Hexagonal Ni2AgCuIn2 from first principles

Ni2AgCuIn2 was modelled from Ni2AuCuIn2 (P-6m2; itself made from Ni2In by substitution) by replacing Au by Ag.

How was it computed?
The geometry is from r2SCAN (our DFT code, 500 eV cutoff) under symmetry constraints. Values from the hybrid HSE06 (our DFT code), PBEsol (our DFT code) and the machine-learned potential PET-OMat-S follow a separate relaxation.

Computing times, on virtual CPUs of a shared AMD EPYC server
Method | k-points | One run
r2SCAN (our DFT code) | 10×10×7 | 52 s on 1 CPU
r2SCAN (VASP) | 10×10×7 | not given
PBEsol (our DFT code) | 10×10×7 | 38 s on 1 CPU
TM (VASP) | 10×10×7 | not given
r2SCAN+rVV10 (our DFT code) | 10×10×7 | 34 s on 1 CPU
HSE06 (our DFT code) | 8×8×6 | 39 s on 6 CPUs
PET-OMat-S | n/a | 1.2 s on 1 CPU
One run is the wall time to compute the 6-atom cell from scratch, at fixed geometry with those k-points, plus any analysis of its bands, orbitals and charges, which differs between methods.

A machine-learned potential finds that this structure, once disturbed, distorts and gains at least 86 meV per atom. The properties listed below are for a state with no moment on Ni. HSE06 tends to make a metal's bands too wide and its moments too large, so a GGA is often nearer to measurement. The density of states is a broadened average over interpolated bands, and can be 20% or more from the value at the Fermi level itself.

What does the calculation predict?
Method | Formation energy (eV/atom) | Volume per atom (Å³) | Density of states at E_F (states/eV per atom) | Highest phonon at Γ (cm⁻¹)
r2SCAN | 0.123 | 15.34 | 0.47 | n/a
HSE06 | 0.086 | 15.54 | 0.36 | 226
PBEsol | 0.096 | 15.09 | 0.49 | 234
PET-OMat-S | 0.107 | 15.82 | n/a | 221

It has no band gap in r2SCAN. It has none in HSE06 either.

What is known of its stability?
At 0 K, PBEsol finds it unstable against strain. In r2SCAN it is unstable against its elements.

Where are the atoms?
{"space_group": "P-6m2 (No. 187)", "abc_angstrom": [4.427, 4.427, 5.425], "angles": [90, 90, 120], "sites": [["Ni", "2g", 0, 0, 0.2617], ["Cu", "1f", 0.6667, 0.3333, 0.5], ["In", "1e", 0.6667, 0.3333, 0], ["In", "1d", 0.3333, 0.6667, 0.5], ["Ag", "1c", 0.3333, 0.6667, 0]]}